Relaxed structures from a DFT study of Ga on Ca's site in CaF2 (Fm-3m)

They can include metastable forms and reference structures, such as a clean host or a free molecule. Learned potentials proposed many of the starting structures, and made any amorphous part.

A periodic cell (Ca19F40Ga, charge +1), relaxed in HSE06:
60
Lattice="-2.7192 5.4383 8.1575 8.1575 5.4383 2.7192 -8.1575 5.4383 -2.7192" pbc="T T T"
F -7.067 6.484 -1.658
F -4.221 6.793 -1.355
F -4.029 4.067 -1.338
Ca -2.774 8.11 -0.063
Ca -5.432 5.372 0.015
Ca 0 5.439 0.001
Ca -2.709 2.736 0.071
F -1.068 9.819 1.091
F -6.793 6.822 1.228
F 1.335 3.926 1.347
F -1.346 6.948 1.334
F -4.07 4.073 1.372
F -1.364 4.183 1.422
F 1.421 6.686 1.364
F -4.088 6.779 1.4
F 1.452 9.4 1.42
F -3.948 9.493 1.364
Ca 2.755 5.397 2.729
Ga 8.146 5.442 2.727
Ca 0.074 8.138 2.714
Ca -5.439 8.159 2.72
Ca -2.735 10.941 2.729
Ca -0.06 2.764 2.772
Ca -2.728 5.481 2.755
F -1.362 9.523 3.938
F -1.339 6.809 4.028
F 1.399 4.097 4.087
F 1.375 6.804 4.074
F 4.056 6.788 4.075
F -6.93 9.495 4.077
F -4.118 9.537 4.071
F 1.354 9.529 4.109
F -4.089 12.244 4.086
F -1.38 12.25 4.123
F -1.355 4.083 4.223
F -4.083 6.823 4.209
F 6.754 6.896 4.16
F -9.813 9.84 4.36
Ca 0.015 5.507 5.433
Ca -2.655 8.206 5.386
Ca 2.72 8.159 5.44
Ca -5.472 10.836 5.43
Ca 0.01 10.922 5.404
Ca -2.791 13.582 5.449
F -1.293 6.926 6.695
F -1.355 9.635 6.738
F 1.391 6.787 6.805
F -4.053 9.366 6.813
F 1.354 9.514 6.787
F 4.086 9.53 6.774
F -4.139 12.129 6.794
F 1.368 12.219 6.76
F -1.373 12.396 6.823
F -3.8 6.491 7.084
Ca -0.007 8.176 8.085
Ca 2.712 10.813 8.144
Ca 0.053 13.551 8.223
F 3.988 9.41 9.47
F 1.313 9.507 9.498
F 1.503 12.233 9.515

A periodic cell (Ca19F40Ga, net moment 1 μB), relaxed in HSE06:
60
Lattice="-2.7192 5.4383 8.1575 8.1575 5.4383 2.7192 -8.1575 5.4383 -2.7192" pbc="T T T"
F -4.086 4.074 -1.356
F -6.817 6.779 -1.381
F -4.083 6.8 -1.358
Ca -2.708 2.71 0.005
Ca -5.444 5.439 -0.01
Ca 0.001 5.439 0.001
Ca -2.707 8.168 0
F -1.335 9.541 1.339
F 1.334 9.546 1.331
F -4.075 4.081 1.364
F -1.356 4.076 1.363
F 1.367 4.078 1.36
F -6.795 6.8 1.353
F -4.075 6.799 1.36
F -1.359 6.803 1.367
F 1.363 6.806 1.358
F -4.07 9.517 1.362
Ca -0.001 2.712 2.71
Ca -2.717 5.439 2.723
Ca 2.724 5.44 2.718
Ca -5.437 8.158 2.72
Ca 0.004 8.169 2.709
Ca -2.708 10.88 2.713
F -1.359 4.079 4.085
F 1.361 4.079 4.077
F -4.079 6.8 4.087
F -1.356 6.805 4.089
F 1.363 6.798 4.076
F 4.088 6.8 4.083
F 6.823 6.777 4.057
F -9.537 9.535 4.097
F -6.803 9.517 4.078
F -4.077 9.517 4.082
F -1.359 9.516 4.073
F 1.363 9.517 4.069
F -4.082 12.236 4.082
F -1.361 12.242 4.073
Ca -0.009 5.439 5.445
Ca -2.718 8.149 5.45
Ca 2.72 8.159 5.438
Ca -5.44 10.876 5.44
Ca 0 10.878 5.436
Ca -2.721 13.605 5.448
F -4.058 6.778 6.822
F -1.387 6.768 6.829
F 1.349 6.8 6.795
F -4.085 9.516 6.799
F -1.362 9.508 6.795
F 1.357 9.518 6.795
F 4.076 9.516 6.808
F -4.081 12.243 6.802
F -1.359 12.237 6.793
F 1.359 12.237 6.799
Ga -2.715 5.44 8.157
Ca -0.009 8.149 8.156
Ca 2.727 10.876 8.169
Ca -0.008 13.604 8.159
F 1.369 9.512 9.515
F 4.107 9.542 9.542
F 1.367 12.238 9.517

A periodic cell (Ca19F40Ga, charge -1), relaxed in HSE06:
60
Lattice="-2.7192 5.4383 8.1575 8.1575 5.4383 2.7192 -8.1575 5.4383 -2.7192" pbc="T T T"
F -6.682 6.905 -1.252
Ca -2.719 2.713 -0.022
Ca -5.436 5.438 -0.014
Ca -2.72 8.162 -0.022
F -4.084 4.074 1.327
F -1.365 4.101 1.323
F -4.085 6.802 1.326
F -1.366 6.776 1.323
F -4.125 9.523 1.343
F 1.335 4.101 1.354
F 4.033 4.086 1.359
F -6.799 6.79 1.396
F 1.335 6.776 1.354
F 4.032 6.789 1.36
F -1.481 9.409 1.462
F 1.474 9.41 1.465
Ca -0.007 2.713 2.707
Ca -2.722 5.438 2.677
Ca 2.692 5.438 2.708
Ca -5.436 8.158 2.706
Ca -0.008 8.163 2.708
Ca -2.72 10.876 2.711
F -1.373 4.087 4.021
F -4.076 6.79 4.016
F -1.373 6.788 4.02
F -9.398 9.41 3.951
F 1.342 4.073 4.071
F 1.341 6.802 4.071
F 4.031 6.79 4.063
F -6.751 9.522 4.068
F -4.061 9.511 4.059
F -1.345 9.524 4.11
F 1.358 9.523 4.114
F -4.06 12.241 4.059
F -1.345 12.228 4.11
F 6.675 6.907 4.184
Ca 0.002 5.438 5.424
Ca -2.712 8.154 5.423
Ca 2.721 8.156 5.425
Ca -5.407 10.876 5.422
Ca -2.711 13.598 5.423
Ca -0.001 10.876 5.452
F -4.196 6.909 6.661
F -1.238 6.907 6.667
F 4.081 9.523 6.736
F 1.408 6.792 6.788
F -6.752 9.525 6.771
F -4.053 9.54 6.78
F -1.351 9.539 6.81
F 1.366 9.513 6.802
F -6.751 12.227 6.77
F -4.053 12.214 6.779
F -1.351 12.215 6.811
F 1.366 12.239 6.803
Ga -2.714 5.435 8.148
Ca -2.719 10.877 8.143
Ca 2.719 10.877 8.147
Ca 0.001 8.152 8.153
Ca 0.001 13.601 8.153
F 3.964 9.407 9.382

A periodic cell (Ca19F40Ga, charge -2, net moment 1 μB), relaxed in HSE06:
60
Lattice="-2.7192 5.4383 8.1575 8.1575 5.4383 2.7192 -8.1575 5.4383 -2.7192" pbc="T T T"
F -6.62 6.955 -1.215
Ca -2.753 2.744 0.032
Ca -5.461 5.439 -0.025
Ca -2.753 8.133 0.031
F -4.113 4.086 1.342
F -1.383 4.118 1.321
F -4.112 6.791 1.343
F -1.383 6.758 1.321
F 1.312 4.112 1.373
F 4 4.105 1.404
F -6.813 6.785 1.42
F 1.312 6.763 1.373
F 4 6.771 1.403
F -4.164 9.526 1.364
F -1.543 9.362 1.501
F 1.54 9.358 1.507
Ca -0.01 2.674 2.681
Ca -2.724 5.439 2.717
Ca 2.663 5.438 2.73
Ca -5.459 8.169 2.716
Ca -0.01 8.202 2.681
Ca -2.697 10.876 2.703
F -9.231 9.263 3.925
F -1.351 4.056 3.973
F -4.099 6.816 3.987
F -1.351 6.82 3.974
F 1.32 4.069 4.081
F 1.32 6.807 4.081
F 3.993 6.79 4.083
F -6.697 9.532 4.088
F -4.031 9.509 4.063
F -1.338 9.533 4.139
F 1.345 9.53 4.141
F -4.031 12.244 4.062
F -1.338 12.22 4.138
F 6.616 6.951 4.219
Ca -0.039 5.438 5.411
Ca -2.702 8.12 5.421
Ca 2.698 8.146 5.435
Ca -5.372 10.877 5.432
Ca -2.702 13.632 5.421
Ca -0.007 10.876 5.486
F -1.075 7.049 6.648
F -4.342 7.05 6.65
F 4.059 9.499 6.705
F 1.46 6.783 6.808
F -6.721 9.535 6.784
F 1.379 9.521 6.83
F -4.026 9.557 6.784
F -1.344 9.56 6.843
F -6.722 12.218 6.785
F -4.026 12.194 6.785
F -1.344 12.191 6.842
F 1.378 12.232 6.829
Ga -2.711 5.436 7.448
Ca 2.765 10.876 8.149
Ca 0.04 8.182 8.203
Ca -2.723 10.876 8.15
Ca 0.039 13.571 8.202
F 3.813 9.261 9.365

A periodic cell (Ca19F40Ga, charge -3), relaxed in HSE06:
60
Lattice="-2.7192 5.4383 8.1575 8.1575 5.4383 2.7192 -8.1575 5.4383 -2.7192" pbc="T T T"
F -6.57 6.984 -1.161
Ca -2.756 2.739 0.043
Ca -5.441 5.447 -0.012
Ca -2.748 8.144 0.043
F -4.12 4.088 1.323
F -1.399 4.121 1.294
F -1.397 6.749 1.3
F -4.119 6.806 1.332
F 1.289 4.115 1.392
F 3.959 4.112 1.438
F -6.818 6.784 1.444
F 1.287 6.755 1.387
F 3.967 6.778 1.426
F -4.193 9.544 1.375
F -1.612 9.321 1.587
F 1.623 9.309 1.598
Ca -0.008 2.656 2.671
Ca 2.64 5.444 2.736
Ca -5.48 8.196 2.718
Ca -0.007 8.225 2.675
Ca -2.7 10.88 2.736
Ca -2.722 5.444 2.754
F -9.119 9.164 3.838
F -1.329 4.026 3.889
F -4.129 6.854 3.926
F -1.328 6.859 3.909
F 1.305 4.075 4.088
F 1.306 6.813 4.09
F 3.971 6.789 4.093
F -6.657 9.548 4.113
F -4.016 9.512 4.068
F -4.021 12.248 4.063
F -1.33 9.54 4.183
F 1.336 9.545 4.177
F -1.33 12.216 4.166
F 6.573 6.974 4.272
Ca -0.132 5.442 5.383
Ca -2.701 8.04 5.422
Ca 2.675 8.135 5.435
Ca -5.34 10.88 5.443
Ca -2.703 13.705 5.401
Ca -0.02 10.88 5.526
F -4.405 7.096 6.633
F -1.006 7.108 6.626
F 4.029 9.475 6.625
F 1.49 6.786 6.83
F -6.686 9.546 6.786
F -3.997 9.557 6.778
F -6.696 12.219 6.795
F -3.999 12.179 6.783
F 1.382 12.24 6.847
F 1.383 9.525 6.853
F -1.328 9.569 6.886
F -1.336 12.17 6.882
Ga -2.702 5.379 7.194
Ca -2.73 10.873 8.149
Ca 2.845 10.882 8.124
Ca 0.05 8.184 8.221
Ca 0.042 13.576 8.215
F 3.705 9.174 9.282

A periodic cell (Ca19F40Ga, charge -4, net moment 1 μB), relaxed in HSE06:
60
Lattice="-2.7192 5.4383 8.1575 8.1575 5.4383 2.7192 -8.1575 5.4383 -2.7192" pbc="T T T"
F -3.989 6.69 -1.303
F -6.559 7.065 -1.054
Ca -2.642 8.238 -0.117
Ca -2.733 2.695 0.039
Ca -5.453 5.452 0.002
Ca 0.005 5.439 0.089
F -4.122 4.088 1.28
F -1.415 4.089 1.341
F -1.41 6.768 1.257
F -4.112 6.865 1.32
F 1.293 6.812 1.444
F -4.179 9.576 1.425
F 3.877 4.096 1.479
F 1.234 4.171 1.517
F -6.828 6.77 1.515
F 3.965 6.757 1.458
F 1.51 9.405 1.525
F -1.598 9.295 1.632
Ca -2.749 5.47 2.629
Ca -2.701 10.878 2.736
Ca -0.027 2.703 2.777
Ca 2.647 5.438 2.789
Ca -5.438 8.164 2.782
Ca -0.005 8.225 2.771
F -1.41 6.796 3.84
F -9.15 9.174 3.802
F -1.385 4.118 3.958
F -4.079 6.79 3.976
F -4.02 12.193 4.047
F 1.369 6.781 4.085
F 4.006 6.825 4.13
F -3.987 9.481 4.13
F 1.302 4.069 4.194
F -6.634 9.481 4.189
F -1.355 9.633 4.174
F 1.366 9.552 4.159
F -1.352 12.275 4.219
F 6.655 6.925 4.27
Ca -2.811 13.713 5.437
Ca -0.11 5.54 5.463
Ca -2.587 8.067 5.501
Ca 2.618 8.13 5.541
Ca -5.312 10.862 5.511
Ca -0.031 10.852 5.564
F -0.303 7.803 5.801
F -4.402 7.094 6.546
F 4.093 9.552 6.537
F -6.72 9.492 6.815
F -3.89 12.153 6.833
F 1.49 6.631 6.905
F -4.022 9.551 6.864
F 1.341 9.585 6.857
F 1.405 12.224 6.896
F -1.412 9.555 7.018
F -1.28 12.138 6.953
Ga -2.717 5.424 7.21
Ca 0.018 8.059 8.119
Ca 2.808 10.774 8.194
Ca 0.032 13.592 8.216
F 3.062 8.518 8.491

A periodic cell (Ca19F40Ga, charge -5), relaxed in HSE06:
60
Lattice="-2.7192 5.4383 8.1575 8.1575 5.4383 2.7192 -8.1575 5.4383 -2.7192" pbc="T T T"
Ga -7.695 5.889 -2.075
F -6.225 7.382 -0.716
Ca -2.796 8.15 -0.08
Ca -2.679 2.622 0.038
Ca -5.513 5.357 -0.039
F -1.492 6.723 1.145
F -1.396 4.186 1.15
F -4.275 9.468 1.247
F -4.113 4.09 1.33
F 3.945 6.668 1.347
F -4.119 6.778 1.268
F 1.129 6.802 1.3
F 1.205 4.214 1.372
F -6.764 6.681 1.601
F -1.754 9.17 1.592
F 2.297 8.598 2.327
Ca -2.744 5.413 2.58
Ca -0.107 2.684 2.653
Ca 2.572 5.417 2.664
Ca -5.447 8.126 2.677
Ca 0.034 8.321 2.721
Ca -2.535 10.954 2.668
F -1.511 6.864 3.779
F -9.319 9.252 3.782
F -4.148 6.674 3.922
F -1.393 4.221 3.98
F 3.953 6.624 3.985
F -4.012 9.435 3.968
F -3.994 12.149 4.049
F 1.246 4.016 4.107
F 1.275 6.712 4.056
F -6.713 9.494 4.057
F -1.384 9.61 4.193
F 1.281 9.5 4.331
F -1.246 12.253 4.297
F 5.823 7.736 5.016
Ca 2.752 8.084 5.335
Ca -2.66 8.108 5.443
Ca -5.334 10.814 5.371
Ca -2.713 13.63 5.362
Ca -0.012 5.437 5.496
Ca 0.008 10.866 5.579
F -0.59 7.51 5.958
F -4.408 7.05 6.433
F 1.597 6.702 6.748
F -6.516 9.465 6.727
F 4.045 9.462 6.732
F -3.923 9.59 6.652
F -6.63 12.149 6.691
F -4.021 12.268 6.674
F 1.402 9.451 6.875
F -1.331 9.624 6.925
F -1.353 12.236 6.881
F 1.331 12.262 6.914
Ca -0.09 8.008 8.112
Ca -2.758 10.917 8.091
Ca 2.676 10.839 8.156
Ca -0.057 13.717 8.275
F 3.966 9.454 9.414
F 1.244 9.465 9.475

A periodic cell (Ca19F40Ga, charge +1), relaxed in DD-RSH-CAM:
60
Lattice="-2.7192 5.4383 8.1575 8.1575 5.4383 2.7192 -8.1575 5.4383 -2.7192" pbc="T T T"
F -7.085 6.455 -1.686
F -4.23 6.788 -1.354
F -4.015 4.07 -1.337
Ca -2.788 8.097 -0.074
Ca -5.43 5.363 0.021
Ca 0 5.438 0
Ca -2.713 2.744 0.076
F -1.04 9.846 1.073
F -6.799 6.823 1.224
F 1.323 3.91 1.344
F 4.018 4.071 1.34
F -1.343 6.962 1.322
F -4.073 4.073 1.369
F -1.367 4.202 1.427
F 1.425 6.667 1.366
F -4.091 6.777 1.404
F -3.943 9.493 1.359
F 1.493 9.359 1.452
Ca 2.756 5.393 2.733
Ga 8.145 5.441 2.728
Ca 0.079 8.131 2.719
Ca -5.439 8.159 2.72
Ca -2.74 10.952 2.73
Ca -0.072 2.779 2.787
Ca -2.732 5.484 2.756
F -1.364 9.527 3.928
F -1.339 6.807 4.013
F 1.403 4.1 4.092
F 1.372 6.803 4.076
F 4.048 6.787 4.073
F -6.934 9.494 4.082
F -4.121 9.54 4.066
F 1.353 9.53 4.118
F -4.085 12.244 4.084
F -1.38 12.248 4.137
F -1.354 4.089 4.233
F -4.077 6.824 4.213
F 6.724 6.936 4.198
F -9.843 9.867 4.378
Ca 0.02 5.517 5.433
Ca -2.644 8.219 5.372
Ca 2.719 8.159 5.439
Ca -5.473 10.833 5.426
Ca 0.014 10.924 5.402
Ca -2.796 13.574 5.444
F -1.262 6.966 6.656
F -1.353 9.654 6.734
F 1.401 6.786 6.807
F -4.041 9.351 6.815
F 1.356 9.512 6.79
F 4.087 9.531 6.764
F -4.143 12.11 6.792
F 1.372 12.216 6.755
F -1.376 12.411 6.835
F -3.783 6.463 7.113
Ca -0.003 8.183 8.082
Ca 2.711 10.803 8.137
Ca 0.069 13.537 8.234
F 3.949 9.368 9.436
F 1.513 12.228 9.514

A periodic cell (Ca19F40Ga, net moment 1 μB), relaxed in DD-RSH-CAM:
60
Lattice="-2.7192 5.4383 8.1575 8.1575 5.4383 2.7192 -8.1575 5.4383 -2.7192" pbc="T T T"
F -4.086 4.074 -1.356
F -6.817 6.779 -1.381
F -4.083 6.8 -1.358
Ca -2.708 2.71 0.005
Ca -5.444 5.439 -0.01
Ca 0.001 5.439 0.001
Ca -2.707 8.168 0
F -1.335 9.541 1.339
F 1.334 9.546 1.331
F -4.075 4.081 1.364
F -1.356 4.076 1.363
F 1.367 4.078 1.36
F -6.795 6.8 1.353
F -4.075 6.799 1.36
F -1.359 6.803 1.367
F 1.363 6.806 1.358
F -4.07 9.517 1.362
Ca -0.001 2.712 2.71
Ca -2.717 5.439 2.723
Ca 2.724 5.44 2.718
Ca -5.437 8.158 2.72
Ca 0.004 8.169 2.709
Ca -2.708 10.88 2.713
F -1.359 4.079 4.085
F 1.361 4.079 4.077
F -4.079 6.8 4.087
F -1.356 6.805 4.089
F 1.363 6.798 4.076
F 4.088 6.8 4.083
F 6.823 6.777 4.057
F -9.537 9.535 4.097
F -6.803 9.517 4.078
F -4.077 9.517 4.082
F -1.359 9.516 4.073
F 1.363 9.517 4.069
F -4.082 12.236 4.082
F -1.361 12.242 4.073
Ca -0.009 5.439 5.445
Ca -2.718 8.149 5.45
Ca 2.72 8.159 5.438
Ca -5.44 10.876 5.44
Ca 0 10.878 5.436
Ca -2.721 13.605 5.448
F -4.058 6.778 6.822
F -1.387 6.768 6.829
F 1.349 6.8 6.795
F -4.085 9.516 6.799
F -1.362 9.508 6.795
F 1.357 9.518 6.795
F 4.076 9.516 6.808
F -4.081 12.243 6.802
F -1.359 12.237 6.793
F 1.359 12.237 6.799
Ga -2.715 5.44 8.157
Ca -0.009 8.149 8.156
Ca 2.727 10.876 8.169
Ca -0.008 13.604 8.159
F 1.369 9.512 9.515
F 4.107 9.542 9.542
F 1.367 12.238 9.517

A periodic cell (Ca19F40Ga, charge -1), relaxed in DD-RSH-CAM:
60
Lattice="-2.7192 5.4383 8.1575 8.1575 5.4383 2.7192 -8.1575 5.4383 -2.7192" pbc="T T T"
F -6.664 6.923 -1.235
Ca -2.722 2.717 -0.022
Ca -5.433 5.438 -0.011
Ca -2.722 8.158 -0.022
F -4.084 4.075 1.329
F -1.366 4.106 1.324
F -4.084 6.8 1.328
F -1.367 6.771 1.323
F -4.13 9.522 1.344
F 1.335 4.105 1.355
F 4.031 4.086 1.359
F -6.798 6.791 1.4
F 1.335 6.771 1.355
F 4.03 6.79 1.36
F -1.498 9.391 1.48
F 1.491 9.393 1.482
Ca -0.006 2.717 2.71
Ca -2.721 5.438 2.679
Ca 2.693 5.438 2.707
Ca -5.436 8.158 2.706
Ca -0.007 8.158 2.71
Ca -2.724 10.876 2.715
F -9.381 9.393 3.933
F -1.373 4.087 4.019
F -4.077 6.791 4.012
F -1.373 6.788 4.018
F 1.344 4.075 4.071
F 1.343 6.801 4.071
F 4.027 6.791 4.063
F -6.746 9.521 4.067
F -4.064 9.513 4.059
F -1.345 9.524 4.112
F 1.359 9.523 4.119
F -4.063 12.24 4.06
F -1.345 12.228 4.113
F 6.657 6.924 4.202
Ca 0.006 5.438 5.421
Ca -2.713 8.159 5.42
Ca 2.721 8.156 5.425
Ca -5.408 10.876 5.423
Ca -2.712 13.594 5.42
Ca -0.002 10.876 5.451
F -4.214 6.927 6.643
F -1.22 6.924 6.649
F 4.081 9.523 6.732
F 1.413 6.793 6.787
F -6.749 9.525 6.77
F -4.054 9.545 6.779
F -1.35 9.543 6.811
F 1.366 9.514 6.801
F -6.748 12.227 6.77
F -4.053 12.209 6.778
F -1.35 12.211 6.811
F 1.366 12.238 6.801
Ga -2.714 5.435 8.149
Ca -2.719 10.876 8.143
Ca 2.716 10.877 8.143
Ca 0.003 8.156 8.152
Ca 0.004 13.597 8.152
F 3.946 9.389 9.364

A periodic cell (Ca19F40Ga, charge -2, net moment 1 μB), relaxed in DD-RSH-CAM:
60
Lattice="-2.7192 5.4383 8.1575 8.1575 5.4383 2.7192 -8.1575 5.4383 -2.7192" pbc="T T T"
F -6.58 6.998 -1.163
Ca -2.752 2.748 0.024
Ca -5.456 5.438 -0.017
Ca -2.753 8.128 0.024
F -4.109 4.083 1.337
F -1.387 4.125 1.313
F -4.109 6.793 1.338
F -1.387 6.751 1.313
F 1.305 4.122 1.374
F 3.987 4.105 1.401
F -6.815 6.785 1.437
F 1.305 6.754 1.374
F 3.988 6.772 1.4
F -4.177 9.526 1.358
F -1.587 9.317 1.546
F 1.579 9.315 1.558
Ca -0.012 2.688 2.689
Ca -2.719 5.438 2.706
Ca 2.657 5.438 2.723
Ca -5.454 8.168 2.717
Ca -0.013 8.188 2.689
Ca -2.704 10.876 2.705
F -9.21 9.246 3.899
F -1.357 4.062 3.973
F -4.095 6.813 3.98
F -1.357 6.814 3.974
F 1.323 4.073 4.084
F 1.324 6.804 4.084
F 3.98 6.79 4.077
F -6.681 9.532 4.09
F -4.03 9.514 4.061
F -1.334 9.537 4.145
F -4.03 12.24 4.061
F -1.334 12.216 4.144
F 1.342 9.53 4.157
F 6.571 6.996 4.264
Ca -0.021 5.438 5.4
Ca -2.7 8.141 5.41
Ca 2.704 8.147 5.436
Ca -5.365 10.877 5.438
Ca -2.7 13.612 5.409
Ca -0.013 10.877 5.492
F -4.361 7.067 6.62
F -1.054 7.066 6.62
F 4.062 9.502 6.697
F 1.476 6.784 6.809
F -6.714 9.534 6.782
F 1.376 9.52 6.832
F -4.017 9.566 6.781
F -1.343 9.569 6.847
F -6.715 12.218 6.782
F -4.017 12.185 6.781
F -1.343 12.183 6.847
F 1.376 12.234 6.831
Ga -2.71 5.437 7.412
Ca -2.724 10.876 8.149
Ca 2.749 10.876 8.136
Ca 0.034 8.185 8.203
Ca 0.034 13.568 8.203
F 3.794 9.245 9.336

A periodic cell (Ca19F40Ga, charge -3), relaxed in DD-RSH-CAM:
60
Lattice="-2.7192 5.4383 8.1575 8.1575 5.4383 2.7192 -8.1575 5.4383 -2.7192" pbc="T T T"
F -6.523 7.033 -1.106
Ca -2.762 2.741 0.035
Ca -5.433 5.447 -0.003
Ca -2.753 8.144 0.036
F -4.119 4.089 1.316
F -1.407 4.129 1.277
F -1.405 6.74 1.283
F -4.118 6.807 1.326
F 1.275 4.124 1.397
F 3.943 4.108 1.442
F 1.274 6.746 1.394
F 3.955 6.782 1.426
F -4.213 9.547 1.373
F -6.818 6.785 1.464
F -1.668 9.268 1.645
F 1.678 9.255 1.661
Ca -0.008 2.667 2.683
Ca -2.721 5.446 2.727
Ca 2.635 5.446 2.732
Ca -5.478 8.195 2.717
Ca -0.007 8.215 2.685
Ca -2.71 10.881 2.741
F -9.091 9.137 3.798
F -1.339 4.035 3.878
F -4.124 6.85 3.918
F -1.336 6.852 3.903
F 1.297 4.078 4.092
F 1.299 6.811 4.095
F 3.953 6.79 4.089
F -6.642 9.547 4.111
F -4.013 9.513 4.066
F -4.019 12.249 4.058
F -1.327 9.541 4.199
F 1.336 9.546 4.198
F -1.329 12.217 4.182
F 6.525 7.022 4.323
Ca -0.121 5.441 5.372
Ca -2.701 8.059 5.413
Ca 2.677 8.139 5.433
Ca -5.34 10.882 5.443
Ca -2.705 13.69 5.388
Ca -0.016 10.881 5.531
F -4.422 7.109 6.61
F -0.988 7.123 6.6
F 4.033 9.483 6.612
F 1.503 6.792 6.83
F -6.671 9.548 6.78
F -3.984 9.561 6.764
F -6.683 12.217 6.79
F -3.983 12.175 6.769
F 1.388 9.529 6.86
F -1.317 9.574 6.896
F -1.322 12.161 6.896
F 1.39 12.24 6.853
Ga -2.701 5.37 7.162
Ca -2.728 10.872 8.148
Ca 2.838 10.883 8.108
Ca 0.052 8.187 8.217
Ca 0.043 13.575 8.21
F 3.678 9.155 9.248

A periodic cell (Ca19F40Ga, charge -4, net moment 1 μB), relaxed in DD-RSH-CAM:
60
Lattice="-2.7192 5.4383 8.1575 8.1575 5.4383 2.7192 -8.1575 5.4383 -2.7192" pbc="T T T"
F -3.968 6.684 -1.308
F -6.505 7.118 -1.007
Ca -2.647 8.22 -0.123
Ca -2.733 2.697 0.029
Ca -5.442 5.457 -0.001
Ca 0.007 5.44 0.076
F -1.422 6.745 1.237
F -4.113 4.099 1.267
F -1.421 4.097 1.325
F -4.116 6.862 1.313
F 1.277 6.809 1.449
F -4.204 9.588 1.429
F 3.87 4.093 1.478
F 1.214 4.19 1.526
F -6.829 6.768 1.528
F 3.95 6.763 1.457
F 1.551 9.369 1.571
F -1.654 9.238 1.684
Ca -2.745 5.471 2.626
Ca -2.712 10.872 2.739
Ca -0.027 2.713 2.779
Ca 2.641 5.439 2.782
Ca -5.437 8.164 2.779
Ca -0.005 8.219 2.777
F -1.409 6.796 3.834
F -9.14 9.16 3.782
F -1.389 4.119 3.946
F -4.081 6.785 3.958
F -4.019 12.193 4.044
F 1.362 6.78 4.088
F 3.987 6.831 4.124
F -3.982 9.483 4.129
F 1.293 4.072 4.196
F -6.622 9.473 4.188
F -1.35 9.639 4.192
F 1.369 9.55 4.173
F -1.35 12.276 4.233
F 6.612 6.962 4.315
Ca -2.812 13.702 5.417
Ca -0.102 5.536 5.45
Ca -2.588 8.084 5.485
Ca 2.62 8.129 5.539
Ca -5.316 10.861 5.503
Ca -0.025 10.853 5.568
F -0.319 7.779 5.81
F -4.42 7.11 6.519
F 4.093 9.547 6.524
F -6.704 9.49 6.807
F -3.879 12.153 6.812
F 1.501 6.637 6.896
F -4.015 9.56 6.85
F 1.344 9.578 6.853
F 1.412 12.22 6.899
F -1.402 9.549 7.02
F -1.258 12.125 6.969
Ga -2.723 5.428 7.239
Ca 0.036 8.065 8.115
Ca 2.8 10.778 8.173
Ca 0.036 13.59 8.211
F 3.077 8.542 8.501

A periodic cell (Ca19F40Ga, charge -5), relaxed in DD-RSH-CAM:
60
Lattice="-2.7192 5.4383 8.1575 8.1575 5.4383 2.7192 -8.1575 5.4383 -2.7192" pbc="T T T"
Ga -7.732 5.849 -2.129
F -6.254 7.359 -0.748
Ca -2.801 8.147 -0.066
Ca -2.686 2.635 0.038
Ca -5.513 5.368 -0.021
F -1.405 4.184 1.147
F -1.504 6.701 1.123
F -4.3 9.464 1.236
F 3.964 4.034 1.321
F -4.113 4.089 1.331
F 3.924 6.664 1.349
F -4.121 6.771 1.26
F 1.118 6.802 1.317
F 1.193 4.223 1.395
F -6.757 6.678 1.608
F -1.812 9.117 1.666
F 2.286 8.621 2.315
Ca -2.739 5.419 2.572
Ca -0.109 2.706 2.664
Ca 2.569 5.414 2.666
Ca -5.446 8.123 2.672
Ca 0.031 8.314 2.748
Ca -2.536 10.949 2.693
F -9.239 9.184 3.721
F -1.517 6.871 3.781
F -4.152 6.662 3.894
F -1.395 4.231 3.963
F 3.941 6.629 3.989
F -4.009 9.438 3.967
F 1.239 4.022 4.117
F 1.278 6.711 4.059
F -6.675 9.498 4.063
F -3.983 12.151 4.055
F -1.381 9.62 4.221
F 1.286 9.498 4.339
F -1.242 12.259 4.303
F 5.842 7.71 5
Ca 2.752 8.087 5.344
Ca -5.329 10.825 5.378
Ca -2.706 13.623 5.361
Ca 0.005 5.437 5.51
Ca -2.648 8.127 5.455
Ca 0.008 10.868 5.577
F -0.582 7.507 5.962
F -4.475 7.127 6.365
F -3.901 9.625 6.641
F 1.613 6.705 6.749
F -6.509 9.473 6.731
F 4.055 9.46 6.726
F -6.621 12.164 6.692
F -4.008 12.267 6.673
F 1.411 9.47 6.882
F -1.31 9.627 6.946
F -1.349 12.205 6.899
F 1.33 12.259 6.913
Ca -0.064 8.031 8.109
Ca -2.753 10.91 8.102
Ca 2.674 10.854 8.151
Ca -0.046 13.701 8.274
F 3.935 9.43 9.382

A periodic cell (Ca19F40Ga, charge -2, atomic moments summing to 0.4 μB), relaxed in r2SCAN:
60
Lattice="-2.7192 5.4383 8.1575 8.1575 5.4383 2.7192 -8.1575 5.4383 -2.7192" pbc="T T T"
F -6.646 7.047 -1.08
Ca -2.68 2.675 -0.01
Ca -5.41 5.439 -0.04
Ca -2.68 8.201 -0.01
F -4.082 4.068 1.322
F -1.372 4.112 1.317
F -4.082 6.809 1.322
F -1.372 6.764 1.317
F -4.138 9.53 1.344
F 1.317 4.121 1.373
F 4.022 4.095 1.38
F 1.317 6.754 1.373
F 4.022 6.781 1.38
F -6.809 6.782 1.455
F -1.502 9.362 1.535
F 1.515 9.264 1.642
Ca -2.731 5.438 2.664
Ca 2.674 5.438 2.71
Ca -5.437 8.148 2.699
Ca -2.692 10.877 2.695
Ca -0.045 2.742 2.755
Ca -0.045 8.135 2.755
F -9.364 9.262 3.818
F -1.404 4.106 4.005
F -4.084 6.79 3.996
F -1.403 6.77 4.006
F -4.063 9.525 4.046
F -4.064 12.228 4.046
F 1.329 4.082 4.095
F 1.329 6.794 4.095
F 4.02 6.786 4.064
F -6.707 9.498 4.058
F -1.349 9.534 4.153
F 1.349 9.534 4.175
F -1.349 12.219 4.152
F 6.657 6.952 4.253
Ca -2.752 8.18 5.408
Ca 2.72 8.168 5.418
Ga -10.157 10.874 5.447
Ca -5.442 10.877 5.435
Ca -2.751 13.572 5.408
Ca 0.008 5.438 5.485
Ca 0.002 10.877 5.504
F -1.211 7.048 6.54
F -4.215 6.947 6.62
F 4.073 9.525 6.715
F 1.449 6.817 6.777
F -6.695 9.494 6.808
F 1.375 9.51 6.842
F -4.044 9.555 6.775
F -1.35 9.556 6.849
F -4.045 12.197 6.776
F -1.35 12.195 6.849
F 1.375 12.243 6.843
F -6.696 12.259 6.807
Ca 0.017 8.12 8.174
Ca -2.715 10.876 8.154
Ca 2.737 10.876 8.181
Ca 0.018 13.632 8.175
F 3.943 9.366 9.338
